Relaxed structures: KNa4Ba

One point defect at a time was put into KNa4Ba: Ba-on-Na antisite (site 3 of 3); Na-on-K antisite; Ba vacancy. The perfect cell has 36 atoms. Its lattice was held, and the atoms relaxed.

A neutral Ba-on-Na antisite (site 3 of 3) in KNa4Ba (P-6m2), 36-atom cell, relaxed in PBEsol (GPAW):
{"group": "P31m", "cell": {"a": 12.474, "c": 12.037}, "sites": [["Ba", "1a", 0, 0, 0.7462], ["Ba", "3c", 0, 0.6634, 0.6839], ["Ba", "3c", 0, 0.6654, 0.3179], ["K", "3c", 0, 0.3355, 0.1828], ["K", "3c", 0, 0.3388, 0.8158], ["Na", "1a", 0, 0, 0.2502], ["Na", "2b", "1/3", "2/3", 0.2512], ["Na", "2b", "1/3", "2/3", 0.7502], ["Na", "3c", 0, 0.1741, 0.4874], ["Na", "3c", 0, 0.8257, 0.0114], ["Na", "6d", 0.1644, 0.6675, 0.9993], ["Na", "6d", 0.1646, 0.4984, 0.5014]]}

A neutral Na-on-K antisite in KNa4Ba (P-6m2), 36-atom cell, relaxed in PBEsol (GPAW):
{"group": "P31m", "cell": {"a": 12.474, "c": 12.037}, "sites": [["Ba", "3c", 0, 0.3259, 0.3119], ["Ba", "3c", 0, 0.332, 0.6842], ["K", "1a", 0, 0, 0.8223], ["K", "2b", "1/3", "2/3", 0.1845], ["K", "2b", "1/3", "2/3", 0.8166], ["Na", "1a", 0, 0, 0.1937], ["Na", "3c", 0, 0.4959, 0], ["Na", "3c", 0, 0.6667, 0.7496], ["Na", "3c", 0, 0.6684, 0.2493], ["Na", "3c", 0, 0.8366, 0.4982], ["Na", "6d", 0.1617, 0.3284, 0.002], ["Na", "6d", 0.168, 0.6654, 0.4984]]}

A neutral Ba vacancy in KNa4Ba (P-6m2), 36-atom cell, relaxed in PBEsol (GPAW):
{"group": "P31m", "cell": {"a": 12.474, "c": 12.037}, "sites": [["Ba", "1a", 0, 0, 0.3248], ["Ba", "2b", "1/3", "2/3", 0.3149], ["Ba", "2b", "1/3", "2/3", 0.6856], ["K", "3c", 0, 0.6679, 0.1843], ["K", "3c", 0, 0.6866, 0.8072], ["Na", "3c", 0, 0.1645, 0.011], ["Na", "3c", 0, 0.3339, 0.2515], ["Na", "3c", 0, 0.3419, 0.7502], ["Na", "3c", 0, 0.5031, 0.5005], ["Na", "6d", 0.1681, 0.5056, 0.998], ["Na", "6d", 0.1691, 0.8293, 0.498]]}
